Relaxed structures: ThGeO4

Biaxial strain was applied to ThGeO4 in the (001) plane. Positive strain is tensile. Indices refer to the conventional cell of the ordered crystal (I41/a). The atoms and the rest of the lattice relaxed, so that the only stress is the imposed one.

ThGeO4 (I41/a), relaxed in r2SCAN (our DFT code):
{"group": "I4_1/a", "origin": 2, "cell": {"a": 5.152, "c": 11.547}, "sites": [["Ge", "4a", 0, 0.25, 0.125], ["O", "16f", 0.1486, 0.4956, 0.7963], ["Th", "4b", 0, 0.25, 0.625]]}

ThGeO4 (I41/a), relaxed in PBEsol (our DFT code):
{"group": "I4_1/a", "origin": 2, "cell": {"a": 5.14, "c": 11.455}, "sites": [["Ge", "4a", 0, 0.25, 0.125], ["O", "16f", 0.1515, 0.4949, 0.7951], ["Th", "4b", 0, 0.25, 0.625]]}

ThGeO4 (I41/a), relaxed in LDA (VASP):
{"group": "I4_1/a", "origin": 2, "cell": {"a": 5.135, "c": 11.372}, "sites": [["Ge", "4a", 0, 0.25, 0.125], ["O", "16f", 0.1541, 0.495, 0.7936], ["Th", "4b", 0, 0.25, 0.625]]}

ThGeO4 (I41/a), relaxed in r2SCAN+D3(BJ) (our DFT code):
{"group": "I4_1/a", "origin": 2, "cell": {"a": 5.141, "c": 11.512}, "sites": [["Ge", "4a", 0, 0.25, 0.125], ["O", "16f", 0.1488, 0.4958, 0.7959], ["Th", "4b", 0, 0.25, 0.625]]}

ThGeO4 (I41/a), -1.5% biaxial strain in the (001) plane, relaxed in r2SCAN (our DFT code):
{"group": "I4_1/a", "origin": 2, "cell": {"a": 5.075, "c": 11.729}, "sites": [["Ge", "4a", 0, 0.25, 0.125], ["O", "16f", 0.1492, 0.4951, 0.7962], ["Th", "4b", 0, 0.25, 0.625]]}

ThGeO4 (I41/a), -1.5% biaxial strain in the (001) plane, relaxed in PBEsol (our DFT code):
{"group": "I4_1/a", "origin": 2, "cell": {"a": 5.063, "c": 11.635}, "sites": [["Ge", "4a", 0, 0.25, 0.125], ["O", "16f", 0.1519, 0.4944, 0.7949], ["Th", "4b", 0, 0.25, 0.625]]}

ThGeO4 (I41/a), -0.75% biaxial strain in the (001) plane, relaxed in r2SCAN (our DFT code):
{"group": "I4_1/a", "origin": 2, "cell": {"a": 5.113, "c": 11.636}, "sites": [["Ge", "4a", 0, 0.25, 0.125], ["O", "16f", 0.149, 0.4953, 0.7962], ["Th", "4b", 0, 0.25, 0.625]]}

ThGeO4 (I41/a), -0.75% biaxial strain in the (001) plane, relaxed in PBEsol (our DFT code):
{"group": "I4_1/a", "origin": 2, "cell": {"a": 5.102, "c": 11.545}, "sites": [["Ge", "4b", 0, 0.25, 0.625], ["O", "16f", 0.1518, 0.4947, 0.295], ["Th", "4a", 0, 0.25, 0.125]]}

ThGeO4 (I41/a), +0.75% biaxial strain in the (001) plane, relaxed in r2SCAN (our DFT code):
{"group": "I4_1/a", "origin": 2, "cell": {"a": 5.191, "c": 11.459}, "sites": [["Ge", "4a", 0, 0.25, 0.125], ["O", "16f", 0.1481, 0.4958, 0.7963], ["Th", "4b", 0, 0.25, 0.625]]}

ThGeO4 (I41/a), +0.75% biaxial strain in the (001) plane, relaxed in PBEsol (our DFT code):
{"group": "I4_1/a", "origin": 2, "cell": {"a": 5.179, "c": 11.369}, "sites": [["Ge", "4a", 0, 0.25, 0.125], ["O", "16f", 0.151, 0.495, 0.7952], ["Th", "4b", 0, 0.25, 0.625]]}

ThGeO4 (I41/a), +1.5% biaxial strain in the (001) plane, relaxed in r2SCAN (our DFT code):
{"group": "I4_1/a", "origin": 2, "cell": {"a": 5.229, "c": 11.373}, "sites": [["Ge", "4a", 0, 0.25, 0.125], ["O", "16f", 0.1473, 0.4959, 0.7963], ["Th", "4b", 0, 0.25, 0.625]]}

ThGeO4 (I41/a), +1.5% biaxial strain in the (001) plane, relaxed in PBEsol (our DFT code):
{"group": "I4_1/a", "origin": 2, "cell": {"a": 5.217, "c": 11.285}, "sites": [["Ge", "4b", 0, 0.25, 0.625], ["O", "16f", 0.1503, 0.4952, 0.2952], ["Th", "4a", 0, 0.25, 0.125]]}

ThGeO4 (I41/a), +1.5% biaxial strain in the (001) plane, relaxed in LDA (VASP):
{"group": "I4_1/a", "origin": 2, "cell": {"a": 5.212, "c": 11.203}, "sites": [["Ge", "4a", 0, 0.25, 0.125], ["O", "16f", 0.1531, 0.4953, 0.7939], ["Th", "4b", 0, 0.25, 0.625]]}

ThGeO4 (I41/a), +1.5% biaxial strain in the (001) plane, relaxed in r2SCAN+D3(BJ) (our DFT code):
{"group": "I4_1/a", "origin": 2, "cell": {"a": 5.219, "c": 11.339}, "sites": [["Ge", "4a", 0, 0.25, 0.125], ["O", "16f", 0.1476, 0.4962, 0.796], ["Th", "4b", 0, 0.25, 0.625]]}

ThGeO4 (I41/a), +1.5% biaxial strain in the (001) plane, other dimensions held, relaxed in r2SCAN (our DFT code):
{"group": "I4_1/a", "origin": 2, "cell": {"a": 5.229, "c": 11.546}, "sites": [["Ge", "4a", 0, 0.25, 0.125], ["O", "16f", 0.1473, 0.4952, 0.7972], ["Th", "4b", 0, 0.25, 0.625]]}

ThGeO4 (I41/a), +1.5% biaxial strain in the (001) plane, other dimensions held, relaxed in PBEsol (our DFT code):
{"group": "I4_1/a", "origin": 2, "cell": {"a": 5.217, "c": 11.455}, "sites": [["Ge", "4b", 0, 0.25, 0.625], ["O", "16f", 0.1501, 0.4942, 0.2962], ["Th", "4a", 0, 0.25, 0.125]]}
